Relaxed structures: Ta2AsP

Shear strain was applied to Ta2AsP between [010] and [100]. The strain is the decrease of the right angle between them, in hundredths of a radian. Indices refer to the conventional cell of the ordered crystal (Imm2). On the tetragonal axes of the simpler crystal in which P and As aren't told apart, [010] is of the type <100> and [100] is of the type <100>. Only the atoms relaxed in the strained cells.

Ta2AsP (Imm2), +1.5% shear strain between [010] and [100], relaxed in PBE:
{"group": "C2", "cell": {"a": 4.77, "b": 11.59, "c": 3.378, "beta": 134.23}, "sites": [["As", "2b", 0, 0.1669, 0.5], ["P", "2a", 0, 0.9175, 0], ["Ta", "2a", 0, 0.4953, 0], ["Ta", "2b", 0, 0.755, 0.5]]}

Ta2AsP (Imm2), +3% shear strain between [010] and [100], relaxed in PBE:
{"group": "C2", "cell": {"a": 4.733, "b": 11.59, "c": 3.378, "beta": 133.8}, "sites": [["As", "2b", 0, 0.1669, 0.5], ["P", "2a", 0, 0.9175, 0], ["Ta", "2a", 0, 0.4954, 0], ["Ta", "2b", 0, 0.7551, 0.5]]}

Ta2AsP (Imm2), +4.5% shear strain between [010] and [100], relaxed in PBE:
{"group": "C2", "cell": {"a": 4.697, "b": 11.59, "c": 3.379, "beta": 133.36}, "sites": [["As", "2b", 0, 0.1668, 0.5], ["P", "2a", 0, 0.9174, 0], ["Ta", "2a", 0, 0.4955, 0], ["Ta", "2b", 0, 0.7552, 0.5]]}
